Magnetic moments of EuRh8CoSi2 (I41/amd)

The starting structure is that of TbCo9Si2 (I41/amd), with Tb replaced by Eu, and the Co on one of its sites replaced by Rh.

VASP relaxed the atoms and the lattice in PBE+U, with PBE PAW potentials (Si, Co, Rh_pv, Eu), a 520 eV cutoff, Gaussian smearing of 0.1 eV, U = 6 eV on Eu f and 5×5×5 k-points along the computed cell's own vectors. The spins are collinear and spin–orbit coupling is left out, so no moment has an orbital part. An atom's moment is the part within a sphere round it, so the atoms' moments needn't add up to the cell's. In a test, such moments on V to Ni lay typically 0.2 to 0.4 μB from measured ordered moments. In a test, a search of spin orders like the one below ended with antiparallel spins for three in four known antiferromagnets, and with parallel ones for seven in eight ferromagnets.

Computing times, on virtual CPUs of a shared Intel Xeon server
Method | k-points | Work | Runs | Total CPU time
PBE+U (VASP) | 5×5×5 | 1 cell of 24 atoms, relaxed | 4 | 32 h
A total includes any relaxation, mostly from another method's geometry, and further runs for band edges, spin states, other properties or references, whose cells and meshes can differ.

The PBE+U formation energy is against the pure elements, each relaxed by the same method, and has no fitted corrections. In a test on known compounds, such values lay typically 0.05 eV per atom from measured enthalpies, and over 0.18 in one case of ten. It doesn't show whether the crystal is stable against other compounds.

Net spin moment of the 24-atom cell: PBE+U gives 9.60 μB
Formation energy: PBE+U gives −0.345 eV/atom
Volume: PBE+U gives 15.22 Å³ per atom

In PBE+U the state given has antiparallel spins that don't cancel, and no gap or one of under 0.1 eV. Its spins started with sizes of 2.5 μB on Co and 7 μB on Eu. The crystal was first relaxed from a start with the spin of Eu opposed to those of the 3d metals, and two other patterns of signs were then tried at that geometry. The first state is the one given. The nearest other had parallel spins, with a net moment of 16.96 μB for this cell, and lay 10 meV per atom of Co or Eu above it. An order that wasn't tried may lie lower. The relaxation kept the symmetry of the atoms and their starting spins. Any distortions of under 0.02 Å were then averaged out.

The crystal is tetragonal (I41/amd). Its 24-atom cell in extended XYZ format, in Å:
24
Lattice="-5.2047 5.2047 3.3711 5.2047 -5.2047 3.3711 5.2047 5.2047 -3.3711" pbc="T T T"
Si 2.602 5.205 2.528
Si 0 2.602 0.843
Si 0 7.807 0.843
Si -2.602 5.205 2.528
Co 0 5.205 1.686
Co 0 0 0
Rh 3.919 -3.174 2.071
Rh 3.919 3.174 2.071
Rh 2.031 3.919 0.385
Rh 2.031 6.49 0.385
Rh 6.49 -3.174 2.071
Rh 6.49 3.174 2.071
Rh 3.174 -1.285 3.756
Rh 3.174 1.285 3.756
Rh 1.285 3.174 2.986
Rh 6.49 2.031 -0.385
Rh 8.379 1.285 1.3
Rh 8.379 -1.286 1.3
Rh -1.286 3.174 2.986
Rh 3.919 2.031 -0.385
Rh 2.031 1.285 1.3
Rh 2.031 -1.285 1.3
Eu 0 0 3.371
Eu 5.205 0 1.686

Spin moments in μB, in the same order of atoms:
PBE+U: 0.01 0.01 0.01 0.01 −1.46 −1.46 −0.10 −0.10 −0.10 −0.10 −0.10 −0.10 −0.10 −0.10 −0.10 −0.10 −0.10 −0.10 −0.10 −0.10 −0.10 −0.10 6.64 6.64